Relaxed structures: Hf2CSi

Shear strain was applied to Hf2CSi between [11-20] and [0001]. The strain is the decrease of the right angle between them, in hundredths of a radian. Indices refer to the conventional cell of the ordered crystal (R-3m). Only the atoms relaxed in the strained cells.

Hf2CSi (R-3m), +1.12% shear strain between [11-20] and [0001], relaxed in PBE (VASP):
{"group": "P-1", "cell": {"a": 3.297, "b": 3.297, "c": 6.89, "alpha": 89.69, "beta": 76.47, "gamma": 60.0}, "sites": [["C", "1g", 0, 0.5, 0.5], ["Hf", "2i", 0.4568, 0.7735, 0.3097], ["Si", "1a", 0, 0, 0]]}

Hf2CSi (R-3m), +2.25% shear strain between [11-20] and [0001], relaxed in PBE (VASP):
{"group": "P-1", "cell": {"a": 3.297, "b": 3.297, "c": 6.872, "alpha": 89.38, "beta": 76.76, "gamma": 60.0}, "sites": [["C", "1g", 0, 0.5, 0.5], ["Hf", "2i", 0.4534, 0.7773, 0.3097], ["Si", "1a", 0, 0, 0]]}

Hf2CSi (R-3m), +3.38% shear strain between [11-20] and [0001], relaxed in PBE (VASP):
{"group": "P-1", "cell": {"a": 3.297, "b": 3.297, "c": 6.855, "alpha": 89.06, "beta": 77.05, "gamma": 60.01}, "sites": [["C", "1g", 0, 0.5, 0.5], ["Hf", "2i", 0.4502, 0.7811, 0.3097], ["Si", "1a", 0, 0, 0]]}
